Relaxed structures: In5AlSb6

A uniaxial stress strained In5AlSb6 along [010]. Positive strain is tensile. Indices refer to the conventional cell of the ordered crystal (Cm). On the cubic axes of the simpler crystal in which Al and In aren't told apart, [010] is of the type <110>. The atoms and the rest of the lattice relaxed, so that the only stress is the imposed one.

In5AlSb6 (Cm), relaxed in PBE (VASP):
{"group": "Cm", "cell": {"a": 24.119, "b": 4.65, "c": 8.037, "beta": 109.32}, "sites": [["Al", "2a", 0.1669, 0.5, 0.0001], ["In", "2a", 0.0009, 0, 0.998], ["In", "2a", 0.0014, 0.5, 0.5046], ["In", "2a", 0.1668, 0, 0.5006], ["In", "2a", 0.3316, 0, 0.0006], ["In", "2a", 0.3318, 0.5, 0.4965], ["Sb", "2a", 0.0416, 0, 0.3741], ["Sb", "2a", 0.0475, 0.5, 0.8815], ["Sb", "2a", 0.2048, 0, 0.8835], ["Sb", "2a", 0.2062, 0.5, 0.3603], ["Sb", "2a", 0.3745, 0.5, 0.8732], ["Sb", "2a", 0.376, 0, 0.377]]}

In5AlSb6 (started in Cm), relaxed in r2SCAN+SOC (VASP):
12
Lattice="4.5986 -0.0011 -0.0004 -0.0001 -7.9399 0.0144 -2.2987 3.97 -11.2443" pbc="T T T"
In 2.297 -3.948 -11.209
In 0 -0.023 -11.208
Sb 2.3 1.326 -10.306
Sb -0.001 -2.653 -10.172
Al -0.001 -2.645 -7.481
In 2.298 1.319 -7.488
Sb 0 -5.199 -6.593
Sb 2.299 -1.418 -6.63
In 0.002 -5.277 -3.768
In 2.301 -1.338 -3.777
Sb 2.302 -3.98 -2.784
Sb 0.002 0.009 -2.821

In5AlSb6 (Cm), -0.75% uniaxial strain along [010], relaxed in PBE (VASP):
12
Lattice="4.6162 -0.0022 -0.0001 0.0018 -8.0595 0.0044 -2.3094 4.0158 -11.3971" pbc="T T T"
In 2.308 -4.025 -11.373
In 0.001 -0.045 -11.367
Sb 2.311 1.339 -10.445
Sb 0.001 -2.701 -10.309
Al -0.001 -2.698 -7.591
In 2.306 1.325 -7.596
Sb 0.001 -5.277 -6.69
Sb 2.309 -1.447 -6.725
In -0.001 -5.367 -3.833
In 2.306 -1.372 -3.838
Sb -0.001 0.011 -2.857
Sb 2.309 -4.039 -2.823

In5AlSb6 (Cm), +0.75% uniaxial strain along [010], relaxed in PBE (VASP):
12
Lattice="4.686 -0.0024 0 0.0022 -8.0033 0.0363 -2.3446 4.0331 -11.3846" pbc="T T T"
In 2.343 -3.944 -11.327
In 0.001 0.011 -11.331
Sb 2.345 1.362 -10.427
Sb 0.002 -2.652 -10.279
Al -0.001 -2.644 -7.561
In 2.342 1.354 -7.576
Sb 0.002 -5.221 -6.656
Sb 2.343 -1.418 -6.708
In 0 -5.302 -3.796
In 2.34 -1.339 -3.82
Sb -0.001 0.013 -2.857
Sb 2.345 -4.01 -2.802

In5AlSb6 (Cm), +1.5% uniaxial strain along [010], relaxed in PBE (VASP):
12
Lattice="4.7209 -0.0018 0.0001 0.0012 -7.9838 0.0496 -2.3617 4.0419 -11.3741" pbc="T T T"
In 2.36 -3.912 -11.3
In 0.001 0.033 -11.311
Sb 2.363 1.373 -10.416
Sb 0 -2.631 -10.261
In 2.359 1.367 -7.564
Al -0.001 -2.623 -7.543
Sb 2.36 -1.406 -6.697
Sb 0.001 -5.2 -6.64
In 0 -5.28 -3.779
In 2.358 -1.325 -3.809
Sb -0.001 0.014 -2.854
Sb 2.361 -3.998 -2.794

In5AlSb6 (Cm), +1.5% uniaxial strain along [010], relaxed in r2SCAN+SOC (VASP):
12
Lattice="4.668 -0.0009 -0.0005 -0.0003 -7.9007 0.0394 -2.3331 3.9857 -11.2293" pbc="T T T"
In 2.333 -3.885 -11.164
In 0.001 0.021 -11.177
Sb 2.336 1.346 -10.291
Sb 0 -2.613 -10.143
Al -0.001 -2.602 -7.451
In 2.333 1.343 -7.47
Sb -0.001 -5.158 -6.565
Sb 2.334 -1.395 -6.613
In 2.335 -1.314 -3.76
In 0.002 -5.234 -3.737
Sb 2.337 -3.96 -2.77
Sb 0.001 0.01 -2.818

In5AlSb6 (Cm), +1.5% uniaxial strain along [010], other dimensions held, relaxed in PBE (VASP):
12
Lattice="4.7209 -0.004 -0.0006 0.0049 -8.0338 0.0173 -2.362 4.0222 -11.3905" pbc="T T T"
In 2.362 -3.985 -11.348
In 0.002 -0.011 -11.345
Sb 2.364 1.338 -10.441
Sb 0.004 -2.688 -10.303
Al 0.001 -2.671 -7.577
In 2.359 1.345 -7.582
Sb 0.005 -5.26 -6.679
Sb 2.362 -1.442 -6.723
In 0.002 -5.328 -3.81
In 2.358 -1.351 -3.827
Sb 0 0.002 -2.862
Sb 2.365 -4.036 -2.819
